Relaxed structures: CsO2

Films of CsO2 with (100) faces were cut to different thicknesses. Each has the bulk's composition, and bare surfaces. The in-plane lattice was held at the bulk's, and all atoms relaxed.

CsO2 (I4/mmm), relaxed in PBE+D3 (CP2K):
{"group": "I4/mmm", "cell": {"a": 4.496, "c": 7.433}, "sites": [["Cs", "2a", 0, 0, 0], ["O", "4e", 0, 0, 0.4086]]}

The (100) surface of CsO2 (I4/mmm), 4.5 Å film, relaxed in PBE (GPAW):
6
Lattice="4.4642 0 0 0 7.3459 0 0 0 15.2318" pbc="T T F"
Cs 2.232 3.673 6.634
O 2.232 0.67 6.73
O 2.232 6.676 6.73
O 0 3.003 8.501
O 0 4.343 8.501
Cs 0 0 8.598

The (100) surface of CsO2 (I4/mmm), 4.5 Å film, relaxed in PBE+D3 (CP2K):
6
Lattice="4.4962 0 0 0 7.431 0 0 0 15.2318" pbc="T T F"
Cs 2.248 3.715 6.596
O 2.248 0.679 6.713
O 2.248 6.752 6.713
O 0 3.037 8.519
O 0 4.394 8.519
Cs 0 0 8.636

The (100) surface of CsO2 (I4/mmm), 6.7 Å film, relaxed in PBE (GPAW):
9
Lattice="4.4642 0 0 0 7.3459 0 0 0 17.4636" pbc="T T F"
O 2.232 0.658 6.559
O 2.232 6.688 6.559
Cs 2.232 3.673 6.729
Cs 0 0 8.732
O 0 2.977 8.732
O 0 4.368 8.732
Cs 2.232 3.673 10.735
O 2.232 0.658 10.905
O 2.232 6.688 10.905

The (100) surface of CsO2 (I4/mmm), 6.7 Å film, relaxed in PBE+D3 (CP2K):
9
Lattice="4.4962 0 0 0 7.431 0 0 0 17.4636" pbc="T T F"
O 2.248 0.666 6.507
O 2.248 6.765 6.507
Cs 2.248 3.715 6.682
Cs 0 0 8.732
O 0 3.01 8.732
O 0 4.421 8.732
Cs 2.248 3.715 10.782
O 2.248 0.666 10.957
O 2.248 6.765 10.957

The (100) surface of CsO2 (I4/mmm), 8.9 Å film, relaxed in PBE (GPAW):
12
Lattice="4.4642 0 0 0 7.3459 0 0 0 19.6954" pbc="T T F"
Cs 2.232 3.673 6.634
O 2.232 0.658 6.676
O 2.232 6.688 6.676
O 0 2.99 8.546
O 0 4.356 8.546
Cs 0 0 8.811
Cs 2.232 3.673 10.885
O 2.232 0.683 11.149
O 2.232 6.663 11.149
O 0 3.015 13.02
O 0 4.331 13.02
Cs 0 0 13.061

The (100) surface of CsO2 (I4/mmm), 8.9 Å film, relaxed in PBE+D3 (CP2K):
12
Lattice="4.4962 0 0 0 7.431 0 0 0 19.6954" pbc="T T F"
O 2.248 0.666 6.618
Cs 2.248 3.715 6.584
O 2.248 6.765 6.618
O 0 3.023 8.542
O 0 4.408 8.542
Cs 0 0 8.822
Cs 2.248 3.715 10.873
O 2.248 0.693 11.153
O 2.248 6.738 11.153
Cs 0 0 13.112
O 0 3.049 13.077
O 0 4.382 13.077

The (100) surface of CsO2 (I4/mmm), 11.2 Å film, relaxed in PBE (GPAW):
15
Lattice="4.4642 0 0 0 7.3459 0 0 0 21.9272" pbc="T T F"
O 2.232 0.658 6.581
O 2.232 6.688 6.581
Cs 2.232 3.673 6.701
O 0 2.99 8.646
O 0 4.356 8.646
Cs 0 0 8.742
O 2.232 0.671 10.964
Cs 2.232 3.673 10.964
O 2.232 6.675 10.964
Cs 0 0 13.185
O 0 2.99 13.281
O 0 4.356 13.281
Cs 2.232 3.673 15.226
O 2.232 0.658 15.346
O 2.232 6.688 15.346

The (100) surface of CsO2 (I4/mmm), 11.2 Å film, relaxed in PBE+D3 (CP2K):
15
Lattice="4.4962 0 0 0 7.431 0 0 0 21.9272" pbc="T T F"
O 2.248 0.666 6.522
O 2.248 6.765 6.522
Cs 2.248 3.715 6.662
Cs 0 0 8.739
O 0 3.023 8.651
O 0 4.408 8.651
O 2.248 0.68 10.964
Cs 2.248 3.715 10.964
O 2.248 6.751 10.964
Cs 0 0 13.189
O 0 3.023 13.276
O 0 4.408 13.276
Cs 2.248 3.715 15.265
O 2.248 0.666 15.405
O 2.248 6.765 15.405
